Orthorhombic Ce4AuZnCu2 from first principles

Ce4AuZnCu2 was derived from Ce4AuAgCu2 (Pmmm; itself made from Pr2AgCu by substitution) by replacing Ag by Cd, then replacing Cd by Zn.

How was it computed?
The geometry is from PBE (VASP, 500 eV cutoff) under symmetry constraints.

Computing times, on virtual CPUs of a shared server
Method | k-points | One run
PBE (VASP) | 8×5×5 | 2.6 min on 8 CPUs
One run is the wall time to compute the 8-atom cell from scratch, at fixed geometry with those k-points, plus any analysis of its bands, orbitals and charges, which differs between methods.

A machine-learned potential finds that this structure, once disturbed, distorts and gains at least 50 meV per atom. The density of states is a broadened average over interpolated bands, and can be 20% or more from the value at the Fermi level itself.

Where are the atoms?
{"space_group": "Pmmm (No. 47)", "abc_angstrom": [4.226, 6.353, 6.439], "angles": [90, 90, 90], "sites": [["Cu", "1c", 0, 0, 0.5], ["Cu", "1g", 0, 0.5, 0.5], ["Zn", "1a", 0, 0, 0], ["Ce", "4v", 0.5, 0.2351, 0.2775], ["Au", "1e", 0, 0.5, 0]]}

What does the calculation predict?
Formation energy (eV/atom): PBE gives −0.213
Volume per atom (Å³): PBE gives 21.61
Density of states at E_F (states/eV per atom): PBE gives 2.30

It has no band gap in PBE, and the states at the Fermi level are mainly Ce f. PBE in the program GPAW has no result, as it didn't converge within the allowed steps. PW91 in the program GPAW has no result, as it didn't converge within the allowed steps.